Relaxed structures: Sr6MgAg

Films of Sr6MgAg with (100) faces were cut to different thicknesses. Each has the bulk's composition, and bare surfaces. Indices refer to the conventional cell of the ordered crystal (I4/mmm). On the tetragonal axes of the simpler crystal in which Mg and Ag aren't told apart, (100) is of the type {110}. The in-plane lattice was held at the bulk's, and all atoms relaxed.

Sr6MgAg (I4/mmm), relaxed in PBEsol:
{"group": "I4/mmm", "cell": {"a": 5.711, "c": 20.392}, "sites": [["Ag", "2b", 0, 0, 0.5], ["Mg", "2a", 0, 0, 0], ["Sr", "4e", 0, 0, 0.2479], ["Sr", "8g", 0, 0.5, 0.0955]]}

The (100) surface of Sr6MgAg (I4/mmm), 5.7 Å film, relaxed in r2SCAN:
16
Lattice="21.0077 0 0 0 5.8182 0 0 0 15.8553" pbc="T T F"
Sr 8.343 0 6.369
Sr 12.665 0 6.369
Sr 2.046 0 6.515
Sr 18.962 0 6.515
Sr 5.263 2.909 6.468
Sr 15.745 2.909 6.468
Mg 10.504 2.909 6.641
Ag 0 2.909 7.254
Ag 10.504 0 8.601
Mg 0 0 9.214
Sr 8.458 2.909 9.34
Sr 12.55 2.909 9.34
Sr 5.241 0 9.387
Sr 15.766 0 9.387
Sr 2.161 2.909 9.486
Sr 18.847 2.909 9.486

The (100) surface of Sr6MgAg (I4/mmm), 5.7 Å film, relaxed in PBEsol:
16
Lattice="20.3922 0 0 0 5.7106 0 0 0 15.8553" pbc="T T F"
Sr 8.063 0 6.378
Sr 12.329 0 6.378
Sr 2.001 0 6.522
Sr 18.391 0 6.522
Sr 5.1 2.855 6.5
Sr 15.292 2.855 6.5
Mg 10.196 2.855 6.668
Ag 0 2.855 7.271
Ag 10.196 0 8.584
Mg 0 0 9.188
Sr 8.195 2.855 9.333
Sr 12.197 2.855 9.333
Sr 5.096 0 9.355
Sr 15.296 0 9.355
Sr 2.133 2.855 9.478
Sr 18.259 2.855 9.478

The (100) surface of Sr6MgAg (I4/mmm), 8.6 Å film, relaxed in r2SCAN:
24
Lattice="21.0077 0 0 0 5.8182 0 0 0 18.7106" pbc="T T F"
Sr 1.993 0 6.422
Sr 19.014 0 6.422
Sr 5.335 2.909 6.369
Mg 10.504 2.909 6.401
Sr 15.673 2.909 6.369
Sr 8.485 0 6.648
Sr 12.522 0 6.648
Ag 0 2.909 6.945
Mg 0 0 9.355
Sr 5.194 0 9.355
Ag 10.504 0 9.355
Sr 15.813 0 9.355
Sr 2.101 2.909 9.355
Sr 8.527 2.909 9.355
Sr 12.481 2.909 9.355
Sr 18.907 2.909 9.355
Ag 0 2.909 11.766
Sr 8.485 0 12.062
Sr 12.522 0 12.062
Sr 1.993 0 12.288
Sr 19.014 0 12.288
Sr 5.335 2.909 12.342
Mg 10.504 2.909 12.31
Sr 15.673 2.909 12.342

The (100) surface of Sr6MgAg (I4/mmm), 8.6 Å film, relaxed in PBEsol:
24
Lattice="20.3922 0 0 0 5.7106 0 0 0 18.7106" pbc="T T F"
Sr 5.183 2.855 6.418
Mg 10.196 2.855 6.449
Sr 15.21 2.855 6.418
Sr 1.952 0 6.453
Sr 18.441 0 6.453
Sr 8.213 0 6.684
Sr 12.179 0 6.684
Ag 0 2.855 6.99
Mg 0 0 9.355
Sr 5.049 0 9.355
Ag 10.196 0 9.355
Sr 15.343 0 9.355
Sr 2.087 2.855 9.355
Sr 8.251 2.855 9.355
Sr 12.141 2.855 9.355
Sr 18.305 2.855 9.355
Ag 0 2.855 11.721
Sr 8.213 0 12.027
Sr 12.179 0 12.027
Sr 1.952 0 12.258
Sr 18.441 0 12.258
Sr 5.183 2.855 12.292
Mg 10.196 2.855 12.262
Sr 15.21 2.855 12.292

The (100) surface of Sr6MgAg (I4/mmm), 11.4 Å film, relaxed in r2SCAN:
32
Lattice="21.0077 0 0 0 5.8182 0 0 0 21.5659" pbc="T T F"
Sr 2.026 0 6.345
Sr 18.982 0 6.345
Sr 5.332 2.909 6.369
Mg 10.504 2.909 6.384
Sr 15.676 2.909 6.369
Sr 8.483 0 6.583
Sr 12.524 0 6.583
Ag 0 2.909 6.968
Mg 0 0 9.15
Sr 5.182 0 9.31
Ag 10.504 0 9.29
Sr 15.826 0 9.31
Sr 8.543 2.909 9.348
Sr 12.464 2.909 9.348
Sr 2.036 2.909 9.413
Sr 18.971 2.909 9.413
Sr 1.96 0 12.218
Sr 8.467 0 12.153
Sr 12.54 0 12.153
Sr 19.047 0 12.218
Ag 0 2.909 12.276
Sr 5.322 2.909 12.256
Sr 15.685 2.909 12.256
Mg 10.504 2.909 12.416
Ag 10.504 0 14.598
Sr 2.021 2.909 14.982
Sr 18.987 2.909 14.982
Mg 0 0 15.182
Sr 5.172 0 15.197
Sr 15.836 0 15.197
Sr 8.478 2.909 15.221
Sr 12.529 2.909 15.221

The (100) surface of Sr6MgAg (I4/mmm), 11.4 Å film, relaxed in PBEsol:
32
Lattice="20.3922 0 0 0 5.7106 0 0 0 21.5659" pbc="T T F"
Sr 1.977 0 6.395
Sr 18.415 0 6.395
Sr 5.17 2.855 6.449
Sr 15.222 2.855 6.449
Mg 10.196 2.855 6.468
Sr 8.207 0 6.646
Sr 12.185 0 6.646
Ag 0 2.855 7.016
Mg 0 0 9.171
Sr 5.032 0 9.331
Ag 10.196 0 9.3
Sr 15.36 0 9.331
Sr 2.01 2.855 9.432
Sr 8.264 2.855 9.374
Sr 12.128 2.855 9.374
Sr 18.382 2.855 9.432
Sr 8.186 0 12.134
Sr 12.206 0 12.134
Sr 1.932 0 12.192
Sr 18.46 0 12.192
Sr 5.164 2.855 12.235
Sr 15.229 2.855 12.235
Ag 0 2.855 12.265
Mg 10.196 2.855 12.395
Ag 10.196 0 14.55
Sr 1.989 2.855 14.92
Sr 18.403 2.855 14.92
Mg 0 0 15.097
Sr 5.026 0 15.117
Sr 15.366 0 15.117
Sr 8.219 2.855 15.171
Sr 12.173 2.855 15.171

The (100) surface of Sr6MgAg (I4/mmm), 14.3 Å film, relaxed in r2SCAN:
40
Lattice="21.0077 0 0 0 5.8182 0 0 0 24.4212" pbc="T T F"
Sr 2.018 0 6.334
Sr 18.99 0 6.334
Sr 5.335 2.909 6.344
Mg 10.504 2.909 6.303
Sr 15.673 2.909 6.344
Sr 8.493 0 6.542
Sr 12.514 0 6.542
Ag 0 2.909 6.94
Mg 0 0 9.143
Sr 5.199 0 9.295
Ag 10.504 0 9.339
Sr 15.808 0 9.295
Sr 8.542 2.909 9.289
Sr 12.466 2.909 9.289
Sr 2.034 2.909 9.38
Sr 18.973 2.909 9.38
Sr 1.945 0 12.211
Sr 8.533 0 12.211
Sr 12.475 0 12.211
Sr 19.063 0 12.211
Ag 0 2.909 12.211
Sr 5.34 2.909 12.211
Mg 10.504 2.909 12.211
Sr 15.667 2.909 12.211
Sr 2.034 2.909 15.041
Sr 18.973 2.909 15.041
Sr 5.199 0 15.126
Ag 10.504 0 15.082
Sr 15.808 0 15.126
Sr 8.542 2.909 15.132
Sr 12.466 2.909 15.132
Mg 0 0 15.278
Ag 0 2.909 17.481
Sr 8.493 0 17.879
Sr 12.514 0 17.879
Sr 2.018 0 18.087
Sr 18.99 0 18.087
Sr 5.335 2.909 18.078
Mg 10.504 2.909 18.118
Sr 15.673 2.909 18.078

The (100) surface of Sr6MgAg (I4/mmm), 14.3 Å film, relaxed in PBEsol:
40
Lattice="20.3922 0 0 0 5.7106 0 0 0 24.4212" pbc="T T F"
Sr 1.973 0 6.414
Sr 18.42 0 6.414
Mg 10.196 2.855 6.418
Sr 5.173 2.855 6.451
Sr 15.219 2.855 6.451
Sr 8.218 0 6.641
Sr 12.174 0 6.641
Ag 0 2.855 7.016
Mg 0 0 9.198
Sr 5.056 0 9.341
Sr 15.337 0 9.341
Sr 8.261 2.855 9.342
Sr 12.131 2.855 9.342
Ag 10.196 0 9.38
Sr 2.012 2.855 9.424
Sr 18.381 2.855 9.424
Sr 1.92 0 12.211
Sr 8.254 0 12.211
Sr 12.138 0 12.211
Sr 18.473 0 12.211
Ag 0 2.855 12.211
Sr 5.179 2.855 12.211
Mg 10.196 2.855 12.211
Sr 15.214 2.855 12.211
Ag 10.196 0 15.041
Sr 2.012 2.855 14.997
Sr 18.381 2.855 14.997
Sr 5.056 0 15.08
Sr 15.337 0 15.08
Sr 8.261 2.855 15.079
Sr 12.131 2.855 15.079
Mg 0 0 15.223
Ag 0 2.855 17.405
Sr 8.218 0 17.781
Sr 12.174 0 17.781
Sr 1.973 0 18.007
Sr 18.42 0 18.007
Sr 5.173 2.855 17.97
Mg 10.196 2.855 18.003
Sr 15.219 2.855 17.97
